Relaxed structures: ScGa3Al2N6

One point defect at a time was put into ScGa3Al2N6: N vacancy (site 2 of 3); Al vacancy; Ga-on-Al antisite. The perfect cell has 48 atoms. Its lattice was held, and the atoms relaxed.

ScGa3Al2N6 (P-4m2), relaxed in r2SCAN:
{"group": "P-4m2", "cell": {"a": 3.195, "c": 13.544}, "sites": [["Al", "2f", 0.5, 0.5, 0.34], ["Ga", "1d", 0, 0, 0.5], ["Ga", "2e", 0, 0, 0.1799], ["N", "2g", 0, 0.5, 0.2639], ["N", "2g", 0, 0.5, 0.5836], ["N", "2g", 0, 0.5, 0.9037], ["Sc", "1b", 0.5, 0.5, 0]]}

ScGa3Al2N6 (P-4m2), relaxed in r2SCAN+rVV10:
{"group": "P-4m2", "cell": {"a": 3.19, "c": 13.518}, "sites": [["Al", "2f", 0.5, 0.5, 0.34], ["Ga", "1d", 0, 0, 0.5], ["Ga", "2e", 0, 0, 0.1799], ["N", "2g", 0, 0.5, 0.2638], ["N", "2g", 0, 0.5, 0.5836], ["N", "2g", 0, 0.5, 0.9036], ["Sc", "1b", 0.5, 0.5, 0]]}

A neutral N vacancy (site 2 of 3) in ScGa3Al2N6 (P-4m2), 48-atom cell, spin-polarized, relaxed in r2SCAN:
{"group": "Imm2", "cell": {"a": 6.391, "b": 6.391, "c": 27.088}, "sites": [["Al", "4c", 0.245, 0, 0.6704], ["Al", "4c", 0.2477, 0, 0.3296], ["Al", "4c", 0.249, 0.5, 0.3298], ["Al", "4c", 0.2494, 0, 0.1707], ["Ga", "4d", 0, 0.2491, 0.59], ["Ga", "4d", 0, 0.2501, 0.9097], ["Ga", "4d", 0, 0.2502, 0.4101], ["Ga", "4d", 0, 0.251, 0.0901], ["Ga", "4d", 0, 0.252, 0.7508], ["Ga", "4d", 0, 0.2564, 0.2475], ["N", "2a", 0, 0, 0.0488], ["N", "2a", 0, 0, 0.2079], ["N", "2a", 0, 0, 0.3682], ["N", "2a", 0, 0, 0.5483], ["N", "2a", 0, 0, 0.7093], ["N", "2a", 0, 0, 0.8677], ["N", "2b", 0, 0.5, 0.0483], ["N", "2b", 0, 0.5, 0.3681], ["N", "2b", 0, 0.5, 0.5488], ["N", "2b", 0, 0.5, 0.7084], ["N", "2b", 0, 0.5, 0.8673], ["N", "8e", 0.2484, 0.2508, 0.2915], ["N", "8e", 0.2491, 0.2517, 0.1326], ["N", "8e", 0.2495, 0.2497, 0.9518], ["Sc", "4c", 0.2497, 0, 0], ["Sc", "4c", 0.2498, 0.5, 0.9997]]}

A neutral N vacancy (site 2 of 3) in ScGa3Al2N6 (P-4m2), 48-atom cell, spin-polarized, relaxed in PBEsol:
{"group": "Imm2", "cell": {"a": 6.391, "b": 6.391, "c": 27.055}, "sites": [["Al", "4c", 0.2464, 0, 0.6705], ["Al", "4c", 0.2476, 0, 0.3297], ["Al", "4c", 0.2489, 0.5, 0.33], ["Al", "4c", 0.2495, 0, 0.1705], ["Ga", "4d", 0, 0.2488, 0.5897], ["Ga", "4d", 0, 0.2502, 0.91], ["Ga", "4d", 0, 0.2502, 0.4105], ["Ga", "4d", 0, 0.251, 0.0897], ["Ga", "4d", 0, 0.2519, 0.7507], ["Ga", "4d", 0, 0.2566, 0.2474], ["N", "2a", 0, 0, 0.0484], ["N", "2a", 0, 0, 0.2079], ["N", "2a", 0, 0, 0.3685], ["N", "2a", 0, 0, 0.5479], ["N", "2a", 0, 0, 0.7093], ["N", "2a", 0, 0, 0.8681], ["N", "2b", 0, 0.5, 0.0479], ["N", "2b", 0, 0.5, 0.3685], ["N", "2b", 0, 0.5, 0.5485], ["N", "2b", 0, 0.5, 0.7084], ["N", "2b", 0, 0.5, 0.8676], ["N", "8e", 0.2481, 0.251, 0.2914], ["N", "8e", 0.249, 0.2517, 0.1323], ["N", "8e", 0.2495, 0.2497, 0.9522], ["Sc", "4c", 0.2498, 0.5, 0.9997], ["Sc", "4c", 0.2498, 0, 0]]}

A neutral N vacancy (site 2 of 3) in ScGa3Al2N6 (P-4m2), 48-atom cell, spin-polarized, relaxed in r2SCAN+rVV10:
{"group": "Imm2", "cell": {"a": 6.381, "b": 6.381, "c": 27.035}, "sites": [["Al", "4c", 0.2456, 0, 0.6706], ["Al", "4c", 0.2476, 0, 0.3295], ["Al", "4c", 0.2489, 0.5, 0.3298], ["Al", "4c", 0.2495, 0, 0.1707], ["Ga", "4d", 0, 0.249, 0.59], ["Ga", "4d", 0, 0.2502, 0.9097], ["Ga", "4d", 0, 0.2502, 0.4101], ["Ga", "4d", 0, 0.251, 0.0901], ["Ga", "4d", 0, 0.2519, 0.7508], ["Ga", "4d", 0, 0.2567, 0.2474], ["N", "2a", 0, 0, 0.0488], ["N", "2a", 0, 0, 0.208], ["N", "2a", 0, 0, 0.3682], ["N", "2a", 0, 0, 0.5483], ["N", "2a", 0, 0, 0.7093], ["N", "2a", 0, 0, 0.8677], ["N", "2b", 0, 0.5, 0.0483], ["N", "2b", 0, 0.5, 0.3682], ["N", "2b", 0, 0.5, 0.5488], ["N", "2b", 0, 0.5, 0.7084], ["N", "2b", 0, 0.5, 0.8673], ["N", "8e", 0.2482, 0.2509, 0.2915], ["N", "8e", 0.2491, 0.2517, 0.1327], ["N", "8e", 0.2495, 0.2497, 0.9518], ["Sc", "4c", 0.2498, 0, 0], ["Sc", "4c", 0.2498, 0.5, 0.9997]]}

A neutral Al vacancy in ScGa3Al2N6 (P-4m2), 48-atom cell, spin-polarized, relaxed in r2SCAN:
{"group": "Imm2", "cell": {"a": 6.391, "b": 6.391, "c": 27.088}, "sites": [["Al", "2a", 0, 0, 0.0823], ["Al", "2a", 0, 0, 0.4231], ["Al", "2a", 0, 0, 0.5789], ["Al", "2a", 0, 0, 0.9091], ["Al", "2b", 0, 0.5, 0.0848], ["Al", "2b", 0, 0.5, 0.5794], ["Al", "2b", 0, 0.5, 0.9185], ["Ga", "8e", 0.2353, 0.2552, 0.0025], ["Ga", "8e", 0.2441, 0.2448, 0.3377], ["Ga", "8e", 0.2463, 0.2495, 0.6601], ["N", "4c", 0.1309, 0, 0.9698], ["N", "4c", 0.2429, 0, 0.6187], ["N", "4c", 0.244, 0.5, 0.9593], ["N", "4c", 0.2459, 0.5, 0.6183], ["N", "4c", 0.2473, 0.5, 0.2978], ["N", "4c", 0.2498, 0, 0.2946], ["N", "4d", 0, 0.2172, 0.378], ["N", "4d", 0, 0.247, 0.7019], ["N", "4d", 0, 0.2524, 0.2002], ["N", "4d", 0, 0.2542, 0.5393], ["N", "4d", 0, 0.2564, 0.8782], ["N", "4d", 0, 0.2584, 0.0477], ["Sc", "2a", 0, 0, 0.2474], ["Sc", "2a", 0, 0, 0.7506], ["Sc", "2b", 0, 0.5, 0.249], ["Sc", "2b", 0, 0.5, 0.7483]]}

A neutral Al vacancy in ScGa3Al2N6 (P-4m2), 48-atom cell, spin-polarized, relaxed in PBEsol:
{"group": "Imm2", "cell": {"a": 6.391, "b": 6.391, "c": 27.055}, "sites": [["Al", "2a", 0, 0, 0.0825], ["Al", "2a", 0, 0, 0.423], ["Al", "2a", 0, 0, 0.5789], ["Al", "2a", 0, 0, 0.9085], ["Al", "2b", 0, 0.5, 0.0851], ["Al", "2b", 0, 0.5, 0.5795], ["Al", "2b", 0, 0.5, 0.9184], ["Ga", "8e", 0.2351, 0.255, 0.0025], ["Ga", "8e", 0.2435, 0.2447, 0.3373], ["Ga", "8e", 0.2461, 0.2495, 0.6604], ["N", "4c", 0.1266, 0, 0.9701], ["N", "4c", 0.2424, 0, 0.619], ["N", "4c", 0.2439, 0.5, 0.9593], ["N", "4c", 0.2458, 0.5, 0.6187], ["N", "4c", 0.2472, 0.5, 0.2975], ["N", "4c", 0.2493, 0, 0.2941], ["N", "4d", 0, 0.2179, 0.3778], ["N", "4d", 0, 0.2468, 0.7024], ["N", "4d", 0, 0.2526, 0.2004], ["N", "4d", 0, 0.2544, 0.5392], ["N", "4d", 0, 0.2571, 0.8777], ["N", "4d", 0, 0.2586, 0.0478], ["Sc", "2a", 0, 0, 0.2472], ["Sc", "2a", 0, 0, 0.7507], ["Sc", "2b", 0, 0.5, 0.249], ["Sc", "2b", 0, 0.5, 0.7483]]}

A neutral Al vacancy in ScGa3Al2N6 (P-4m2), 48-atom cell, spin-polarized, relaxed in r2SCAN+rVV10:
{"group": "Imm2", "cell": {"a": 6.381, "b": 6.381, "c": 27.035}, "sites": [["Al", "2a", 0, 0, 0.0823], ["Al", "2a", 0, 0, 0.4233], ["Al", "2a", 0, 0, 0.5789], ["Al", "2a", 0, 0, 0.909], ["Al", "2b", 0, 0.5, 0.0848], ["Al", "2b", 0, 0.5, 0.5794], ["Al", "2b", 0, 0.5, 0.9185], ["Ga", "8e", 0.2354, 0.255, 0.0024], ["Ga", "8e", 0.2439, 0.2449, 0.3378], ["Ga", "8e", 0.2462, 0.2495, 0.6601], ["N", "4c", 0.1312, 0, 0.9696], ["N", "4c", 0.2428, 0, 0.6187], ["N", "4c", 0.2438, 0.5, 0.9593], ["N", "4c", 0.2458, 0.5, 0.6183], ["N", "4c", 0.2473, 0.5, 0.2979], ["N", "4c", 0.2494, 0, 0.2947], ["N", "4d", 0, 0.2182, 0.3783], ["N", "4d", 0, 0.247, 0.7019], ["N", "4d", 0, 0.2524, 0.2001], ["N", "4d", 0, 0.2543, 0.5392], ["N", "4d", 0, 0.2566, 0.8781], ["N", "4d", 0, 0.2583, 0.0476], ["Sc", "2a", 0, 0, 0.2473], ["Sc", "2a", 0, 0, 0.7507], ["Sc", "2b", 0, 0.5, 0.249], ["Sc", "2b", 0, 0.5, 0.7484]]}

A neutral Ga-on-Al antisite in ScGa3Al2N6 (P-4m2), 48-atom cell, relaxed in r2SCAN:
48
Lattice="0 6.3906 0 -6.3906 0 0 3.1953 3.1953 13.5441" pbc="T T T"
Sc -4.793 1.598 -0.001
N -4.793 3.196 1.301
N -1.598 3.201 1.289
N -4.793 6.39 1.301
N -1.598 6.385 1.289
Ga -3.191 3.201 2.424
Ga -0.005 3.201 2.424
Ga -3.191 6.385 2.424
Ga -0.005 6.385 2.424
N -3.159 1.598 3.54
N -0.037 1.598 3.54
N -3.195 4.793 3.57
N -0.001 4.793 3.57
Ga -4.793 1.598 4.605
Al -1.598 1.598 4.61
Al -4.793 4.793 4.602
Al -1.598 4.793 4.606
N -1.598 3.196 5.643
N -1.598 6.39 5.643
N -4.793 3.232 5.673
N -4.793 6.354 5.673
Ga -3.19 3.2 6.785
Ga -0.005 3.2 6.785
Ga -3.19 6.386 6.785
Ga -0.005 6.386 6.785
N -3.191 4.793 7.919
N -0.004 4.793 7.919
N -3.194 7.988 7.909
N -0.001 7.988 7.909
Al 1.598 4.793 8.944
Al -1.598 7.988 8.944
Al 1.598 7.988 8.941
Al -1.598 4.793 8.95
N -1.598 3.194 9.974
N 1.598 3.194 9.972
N -1.598 6.392 9.974
N 1.598 6.391 9.972
Ga -3.195 3.195 11.107
Ga 0 3.195 11.107
Ga -3.195 6.391 11.107
Ga 0 6.391 11.107
N -3.194 4.793 12.238
N -0.001 4.793 12.238
N -3.192 7.988 12.235
N -0.003 7.988 12.235
Sc 1.598 4.793 13.538
Sc -1.598 7.988 13.54
Sc 1.598 7.988 13.53

A neutral Ga-on-Al antisite in ScGa3Al2N6 (P-4m2), 48-atom cell, relaxed in PBEsol:
48
Lattice="0 6.3912 0 -6.3912 0 0 3.1956 3.1956 13.5273" pbc="T T T"
Sc -4.793 1.598 -0.001
N -4.793 3.197 1.289
N -1.598 3.201 1.278
N -4.793 6.39 1.289
N -1.598 6.386 1.278
Ga -3.191 3.201 2.411
Ga -0.005 3.201 2.411
Ga -3.191 6.386 2.411
Ga -0.005 6.386 2.411
N -3.161 1.598 3.527
N -0.034 1.598 3.527
N -3.195 4.793 3.557
N -0.001 4.793 3.557
Ga -4.793 1.598 4.595
Al -1.598 1.598 4.599
Al -4.793 4.793 4.591
Al -1.598 4.793 4.595
N -1.598 3.196 5.636
N -1.598 6.391 5.636
N -4.793 3.23 5.665
N -4.793 6.357 5.665
Ga -3.19 3.2 6.777
Ga -0.005 3.2 6.777
Ga -3.19 6.387 6.777
Ga -0.005 6.387 6.777
N -3.191 4.793 7.909
N -0.004 4.793 7.909
N -3.195 7.989 7.899
N -0.001 7.989 7.899
Al -1.598 4.793 8.944
Al 1.598 4.793 8.938
Al -1.598 7.989 8.937
Al 1.598 7.989 8.935
N -1.598 3.194 9.971
N 1.598 3.195 9.969
N -1.598 6.393 9.971
N 1.598 6.392 9.969
Ga -3.195 3.195 11.103
Ga 0 3.195 11.103
Ga -3.195 6.391 11.103
Ga 0 6.391 11.103
N -3.194 4.793 12.233
N -0.001 4.793 12.233
N -3.192 7.989 12.23
N -0.003 7.989 12.23
Sc 1.598 4.793 13.521
Sc -1.598 7.989 13.524
Sc 1.598 7.989 13.514

A neutral Ga-on-Al antisite in ScGa3Al2N6 (P-4m2), 48-atom cell, relaxed in r2SCAN+rVV10:
48
Lattice="0 6.3806 0 -6.3806 0 0 3.1903 3.1903 13.5176" pbc="T T T"
Sc -4.785 1.595 -0.001
N -4.785 3.191 1.3
N -1.595 3.196 1.288
N -4.785 6.38 1.3
N -1.595 6.375 1.288
Ga -3.186 3.196 2.419
Ga -0.005 3.196 2.419
Ga -3.186 6.375 2.419
Ga -0.005 6.375 2.419
N -3.154 1.595 3.533
N -0.036 1.595 3.533
N -3.19 4.785 3.563
N -0.001 4.785 3.563
Ga -4.785 1.595 4.596
Al -1.595 1.595 4.601
Al -4.785 4.785 4.592
Al -1.595 4.785 4.597
N -1.595 3.191 5.632
N -1.595 6.38 5.632
N -4.785 3.227 5.662
N -4.785 6.344 5.662
Ga -3.185 3.195 6.772
Ga -0.005 3.195 6.772
Ga -3.185 6.376 6.772
Ga -0.005 6.376 6.772
N -3.186 4.785 7.903
N -0.004 4.785 7.903
N -3.189 7.976 7.893
N -0.001 7.976 7.893
Al -1.595 4.785 8.933
Al 1.595 4.785 8.927
Al -1.595 7.976 8.926
Al 1.595 7.976 8.923
N -1.595 3.189 9.955
N 1.595 3.189 9.953
N -1.595 6.382 9.955
N 1.595 6.381 9.953
Ga -3.19 3.19 11.085
Ga 0 3.19 11.085
Ga -3.19 6.381 11.085
Ga 0 6.381 11.085
N -3.189 4.785 12.213
N -0.001 4.785 12.213
N -3.187 7.976 12.211
N -0.003 7.976 12.211
Sc 1.595 4.785 13.512
Sc -1.595 7.976 13.514
Sc 1.595 7.976 13.504
